Relaxed structures: LaRhPF

Films of LaRhPF were cut with (100) or (101) faces. Each has the bulk's composition, and bare surfaces. Indices refer to the conventional cell of the ordered crystal (P4/nmm). The in-plane lattice was held at the bulk's, and all atoms relaxed.

The (100) surface of LaRhPF (P4/nmm), 9.7 Å film, relaxed in r2SCAN:
20
Lattice="3.924 0 0 0 8.7685 0 0 0 20.7825" pbc="T T F"
F 0 3.581 5.639
P 1.962 7.777 6.343
La 1.962 2.539 6.431
Rh 0 0.018 6.62
F 1.962 4.444 8.12
La 0 6.226 8.385
Rh 1.962 0.144 8.505
P 0 1.426 8.46
Rh 0 0.089 10.391
La 1.962 2.848 10.391
F 0 4.461 10.391
P 1.962 7.413 10.391
Rh 1.962 0.144 12.278
P 0 1.426 12.322
La 0 6.226 12.398
F 1.962 4.444 12.663
Rh 0 0.018 14.162
La 1.962 2.539 14.351
P 1.962 7.777 14.44
F 0 3.581 15.144

The (100) surface of LaRhPF (P4/nmm), 9.7 Å film, relaxed in PBEsol:
20
Lattice="3.8912 0 0 0 8.6759 0 0 0 20.7825" pbc="T T F"
F 0 3.467 5.574
P 1.946 7.645 6.414
La 1.946 2.529 6.458
Rh 0 0.027 6.639
F 1.946 4.4 8.126
La 0 6.175 8.416
Rh 1.946 0.159 8.518
P 0 1.446 8.474
Rh 0 0.105 10.391
La 1.946 2.834 10.391
F 0 4.435 10.391
P 1.946 7.343 10.391
Rh 1.946 0.159 12.264
P 0 1.446 12.309
La 0 6.175 12.367
F 1.946 4.4 12.656
Rh 0 0.027 14.143
La 1.946 2.529 14.324
P 1.946 7.645 14.368
F 0 3.467 15.208

The (101) surface of LaRhPF (P4/nmm), 10.7 Å film, relaxed in r2SCAN:
24
Lattice="9.6065 0 0 0 3.924 0 0 0 22.982" pbc="T T F"
P 8.292 0 6.478
F 4.485 0 6.871
Rh 8.966 1.962 7.224
La 5.764 1.962 7.61
La 1.651 0 8.113
F 3.204 1.962 8.48
Rh 8.14 0 8.944
P 9.323 1.962 9.491
P 6.007 0 9.984
F 2.386 0 10.49
Rh 7.189 1.962 10.63
La 3.933 1.962 11.117
La 0.042 0 11.865
Rh 6.393 0 12.352
F 1.589 1.962 12.492
P 7.575 1.962 12.998
P 4.258 0 13.49
Rh 5.442 1.962 14.038
F 0.771 0 14.502
La 2.325 1.962 14.869
La 7.818 0 15.372
Rh 4.616 0 15.758
F 9.097 1.962 16.111
P 5.29 1.962 16.504

The (101) surface of LaRhPF (P4/nmm), 10.7 Å film, relaxed in PBEsol:
24
Lattice="9.5085 0 0 0 3.8912 0 0 0 22.982" pbc="T T F"
P 8.153 0 6.517
F 4.48 0 6.887
Rh 8.879 1.946 7.253
La 5.715 1.946 7.637
La 1.624 0 8.166
F 3.155 1.946 8.479
Rh 8.061 0 8.962
P 9.237 1.946 9.526
P 5.933 0 9.989
F 2.359 0 10.502
Rh 7.124 1.946 10.639
La 3.898 1.946 11.118
La 0.037 0 11.864
Rh 6.319 0 12.343
F 1.576 1.946 12.48
P 7.51 1.946 12.993
P 4.206 0 13.456
Rh 5.382 1.946 14.02
F 0.779 0 14.503
La 2.311 1.946 14.816
La 7.728 0 15.345
Rh 4.564 0 15.729
F 8.963 1.946 16.095
P 5.29 1.946 16.465
